Relaxed structures: LuScTa2O8

Biaxial strain was applied to LuScTa2O8 in the (100) plane. Positive strain is tensile. Indices refer to the conventional cell of the ordered crystal (P2). The atoms and the rest of the lattice relaxed, so that the only stress is the imposed one.

LuScTa2O8 (P2), -0.75% biaxial strain in the (100) plane, relaxed in r2SCAN (VASP):
{"group": "P2", "cell": {"a": 4.957, "b": 5.668, "c": 5.141, "beta": 92.63}, "sites": [["Lu", "1b", 0, 0.1955, 0.5], ["O", "2e", 0.2379, 0.8855, 0.3414], ["O", "2e", 0.2404, 0.1061, 0.8559], ["O", "2e", 0.2748, 0.6002, 0.8019], ["O", "2e", 0.2937, 0.4038, 0.303], ["Sc", "1a", 0, 0.8115, 0], ["Ta", "1c", 0.5, 0.3188, 0], ["Ta", "1d", 0.5, 0.6829, 0.5]]}

LuScTa2O8 (P2), -0.75% biaxial strain in the (100) plane, relaxed in PBEsol (VASP):
{"group": "P2", "cell": {"a": 4.942, "b": 5.65, "c": 5.119, "beta": 92.64}, "sites": [["Lu", "1b", 0, 0.1951, 0.5], ["O", "2e", 0.2367, 0.8863, 0.3405], ["O", "2e", 0.2396, 0.105, 0.8556], ["O", "2e", 0.2748, 0.6003, 0.8027], ["O", "2e", 0.2928, 0.4043, 0.3038], ["Sc", "1a", 0, 0.811, 0], ["Ta", "1c", 0.5, 0.3192, 0], ["Ta", "1d", 0.5, 0.6832, 0.5]]}

LuScTa2O8 (P2), +0.75% biaxial strain in the (100) plane, relaxed in r2SCAN (VASP):
{"group": "P2", "cell": {"a": 4.882, "b": 5.754, "c": 5.219, "beta": 92.39}, "sites": [["Lu", "1b", 0, 0.1859, 0.5], ["O", "2e", 0.2376, 0.8797, 0.3428], ["O", "2e", 0.2396, 0.1123, 0.8583], ["O", "2e", 0.2763, 0.605, 0.8059], ["O", "2e", 0.2936, 0.4001, 0.3064], ["Sc", "1a", 0, 0.8179, 0], ["Ta", "1c", 0.5, 0.3251, 0], ["Ta", "1d", 0.5, 0.6769, 0.5]]}

LuScTa2O8 (P2), +0.75% biaxial strain in the (100) plane, relaxed in PBEsol (VASP):
{"group": "P2", "cell": {"a": 4.867, "b": 5.736, "c": 5.196, "beta": 92.42}, "sites": [["Lu", "1b", 0, 0.1857, 0.5], ["O", "2e", 0.2363, 0.8802, 0.342], ["O", "2e", 0.2387, 0.1114, 0.8582], ["O", "2e", 0.2762, 0.6051, 0.8067], ["O", "2e", 0.2928, 0.4002, 0.3072], ["Sc", "1a", 0, 0.8178, 0], ["Ta", "1c", 0.5, 0.3257, 0], ["Ta", "1d", 0.5, 0.6769, 0.5]]}

LuScTa2O8 (P2), +1.5% biaxial strain in the (100) plane, relaxed in r2SCAN (VASP):
{"group": "P2", "cell": {"a": 4.843, "b": 5.797, "c": 5.258, "beta": 92.31}, "sites": [["Lu", "1b", 0, 0.1818, 0.5], ["O", "2e", 0.2375, 0.8771, 0.3434], ["O", "2e", 0.2392, 0.1151, 0.8591], ["O", "2e", 0.2767, 0.607, 0.8072], ["O", "2e", 0.2933, 0.3985, 0.3075], ["Sc", "1a", 0, 0.8208, 0], ["Ta", "1c", 0.5, 0.3279, 0], ["Ta", "1d", 0.5, 0.6741, 0.5]]}

LuScTa2O8 (P2), +1.5% biaxial strain in the (100) plane, relaxed in PBEsol (VASP):
{"group": "P2", "cell": {"a": 4.828, "b": 5.778, "c": 5.235, "beta": 92.34}, "sites": [["Lu", "1b", 0, 0.1816, 0.5], ["O", "2e", 0.2362, 0.8776, 0.3426], ["O", "2e", 0.2383, 0.1143, 0.8591], ["O", "2e", 0.2766, 0.6071, 0.8081], ["O", "2e", 0.2926, 0.3986, 0.3084], ["Sc", "1a", 0, 0.8209, 0], ["Ta", "1c", 0.5, 0.3286, 0], ["Ta", "1d", 0.5, 0.6739, 0.5]]}

LuScTa2O8 (P2), +1.5% biaxial strain in the (100) plane, other dimensions held, relaxed in r2SCAN (VASP):
{"group": "P2", "cell": {"a": 4.919, "b": 5.797, "c": 5.258, "beta": 92.53}, "sites": [["Lu", "1b", 0, 0.1834, 0.5], ["O", "2e", 0.2369, 0.8763, 0.3443], ["O", "2e", 0.2388, 0.116, 0.8598], ["O", "2e", 0.2793, 0.6076, 0.8072], ["O", "2e", 0.2958, 0.3976, 0.3076], ["Sc", "1a", 0, 0.8197, 0], ["Ta", "1c", 0.5, 0.3272, 0], ["Ta", "1d", 0.5, 0.6746, 0.5]]}

LuScTa2O8 (P2), +1.5% biaxial strain in the (100) plane, other dimensions held, relaxed in PBEsol (VASP):
{"group": "P2", "cell": {"a": 4.906, "b": 5.778, "c": 5.235, "beta": 92.55}, "sites": [["Lu", "1b", 0, 0.1832, 0.5], ["O", "2e", 0.2354, 0.8766, 0.3437], ["O", "2e", 0.2378, 0.1153, 0.8599], ["O", "2e", 0.2794, 0.6079, 0.8083], ["O", "2e", 0.2953, 0.3975, 0.3087], ["Sc", "1a", 0, 0.8198, 0], ["Ta", "1c", 0.5, 0.3279, 0], ["Ta", "1d", 0.5, 0.6744, 0.5]]}
